Relaxed structures: MgZr6Al

In MgZr6Al, one Al atom in 4 was replaced by Ga or Sn. All runs used one cell of 32 atoms, in which the atoms and the lattice relaxed.

MgZr6Al (P4/mmm), relaxed in r2SCAN:
{"group": "P4/mmm", "cell": {"a": 4.434, "c": 8.831}, "sites": [["Al", "1b", 0, 0, 0.5], ["Mg", "1a", 0, 0, 0], ["Zr", "1c", 0.5, 0.5, 0], ["Zr", "1d", 0.5, 0.5, 0.5], ["Zr", "4i", 0, 0.5, 0.2575]]}

MgZr6Al (P4/mmm), relaxed in r2SCAN+SOC:
{"group": "P4/mmm", "cell": {"a": 4.435, "c": 8.825}, "sites": [["Al", "1b", 0, 0, 0.5], ["Mg", "1a", 0, 0, 0], ["Zr", "1c", 0.5, 0.5, 0], ["Zr", "1d", 0.5, 0.5, 0.5], ["Zr", "4i", 0, 0.5, 0.2576]]}

MgZr6Al (P4/mmm), relaxed in HSE06:
{"group": "P4/mmm", "cell": {"a": 4.427, "c": 8.815}, "sites": [["Al", "1b", 0, 0, 0.5], ["Mg", "1a", 0, 0, 0], ["Zr", "1c", 0.5, 0.5, 0], ["Zr", "1d", 0.5, 0.5, 0.5], ["Zr", "4i", 0, 0.5, 0.2575]]}

Ga substituting for Al in MgZr6Al (P4/mmm), 1 in 4, relaxed in r2SCAN:
{"group": "I4/mmm", "cell": {"a": 8.861, "c": 17.641}, "sites": [["Al", "2b", 0, 0, 0.5], ["Al", "4c", 0, 0.5, 0], ["Ga", "2a", 0, 0, 0], ["Mg", "4d", 0, 0.5, 0.25], ["Mg", "4e", 0, 0, 0.2502], ["Zr", "8f", 0.25, 0.25, 0.25], ["Zr", "8h", 0.2499, 0.2499, 0], ["Zr", "16n", 0, 0.2495, 0.1211], ["Zr", "16n", 0, 0.2504, 0.3789]]}

Ga substituting for Al in MgZr6Al (P4/mmm), 1 in 4, relaxed in PBEsol:
{"group": "I4/mmm", "cell": {"a": 8.756, "c": 17.419}, "sites": [["Al", "2b", 0, 0, 0.5], ["Al", "4c", 0, 0.5, 0], ["Ga", "2a", 0, 0, 0], ["Mg", "4d", 0, 0.5, 0.25], ["Mg", "4e", 0, 0, 0.2502], ["Zr", "8f", 0.25, 0.25, 0.25], ["Zr", "8h", 0.2497, 0.2497, 0], ["Zr", "16n", 0, 0.2493, 0.1212], ["Zr", "16n", 0, 0.2503, 0.3786]]}

Ga substituting for Al in MgZr6Al (P4/mmm), 1 in 4, relaxed in r2SCAN+SOC:
{"group": "I4/mmm", "cell": {"a": 8.861, "c": 17.635}, "sites": [["Al", "2b", 0, 0, 0.5], ["Al", "4c", 0, 0.5, 0], ["Ga", "2a", 0, 0, 0], ["Mg", "4d", 0, 0.5, 0.25], ["Mg", "4e", 0, 0, 0.2502], ["Zr", "8f", 0.25, 0.25, 0.25], ["Zr", "8h", 0.2499, 0.2499, 0], ["Zr", "16n", 0, 0.2494, 0.121], ["Zr", "16n", 0, 0.2503, 0.3789]]}

Ga substituting for Al in MgZr6Al (P4/mmm), 1 in 4, relaxed in HSE06:
{"group": "I4/mmm", "cell": {"a": 8.848, "c": 17.614}, "sites": [["Al", "2b", 0, 0, 0.5], ["Al", "4c", 0, 0.5, 0], ["Ga", "2a", 0, 0, 0], ["Mg", "4d", 0, 0.5, 0.25], ["Mg", "4e", 0, 0, 0.2502], ["Zr", "8f", 0.25, 0.25, 0.25], ["Zr", "8h", 0.2499, 0.2499, 0], ["Zr", "16n", 0, 0.2495, 0.1211], ["Zr", "16n", 0, 0.2503, 0.3789]]}

Sn substituting for Al in MgZr6Al (P4/mmm), 1 in 4, relaxed in r2SCAN:
{"group": "I4/mmm", "cell": {"a": 8.89, "c": 17.697}, "sites": [["Al", "2b", 0, 0, 0.5], ["Al", "4c", 0, 0.5, 0], ["Mg", "4d", 0, 0.5, 0.25], ["Mg", "4e", 0, 0, 0.25], ["Sn", "2a", 0, 0, 0], ["Zr", "8f", 0.25, 0.25, 0.25], ["Zr", "8h", 0.2473, 0.2473, 0.5], ["Zr", "16n", 0, 0.25, 0.3786], ["Zr", "16n", 0, 0.2529, 0.1223]]}

Sn substituting for Al in MgZr6Al (P4/mmm), 1 in 4, relaxed in PBEsol:
{"group": "I4/mmm", "cell": {"a": 8.785, "c": 17.48}, "sites": [["Al", "2b", 0, 0, 0.5], ["Al", "4c", 0, 0.5, 0], ["Mg", "4d", 0, 0.5, 0.25], ["Mg", "4e", 0, 0, 0.25], ["Sn", "2a", 0, 0, 0], ["Zr", "8f", 0.25, 0.25, 0.25], ["Zr", "8h", 0.2475, 0.2475, 0.5], ["Zr", "16n", 0, 0.2499, 0.3783], ["Zr", "16n", 0, 0.2526, 0.1225]]}

Sn substituting for Al in MgZr6Al (P4/mmm), 1 in 4, relaxed in r2SCAN+SOC:
{"group": "I4/mmm", "cell": {"a": 8.891, "c": 17.687}, "sites": [["Al", "2b", 0, 0, 0.5], ["Al", "4c", 0, 0.5, 0], ["Mg", "4d", 0, 0.5, 0.25], ["Mg", "4e", 0, 0, 0.25], ["Sn", "2a", 0, 0, 0], ["Zr", "8f", 0.25, 0.25, 0.25], ["Zr", "8h", 0.2474, 0.2474, 0.5], ["Zr", "16n", 0, 0.2501, 0.3786], ["Zr", "16n", 0, 0.2529, 0.1223]]}

Sn substituting for Al in MgZr6Al (P4/mmm), 1 in 4, relaxed in HSE06:
{"group": "I4/mmm", "cell": {"a": 8.875, "c": 17.666}, "sites": [["Al", "2b", 0, 0, 0.5], ["Al", "4c", 0, 0.5, 0], ["Mg", "4d", 0, 0.5, 0.25], ["Mg", "4e", 0, 0, 0.2501], ["Sn", "2a", 0, 0, 0], ["Zr", "8f", 0.25, 0.25, 0.25], ["Zr", "8h", 0.2474, 0.2474, 0.5], ["Zr", "16n", 0, 0.2501, 0.3786], ["Zr", "16n", 0, 0.2528, 0.1223]]}
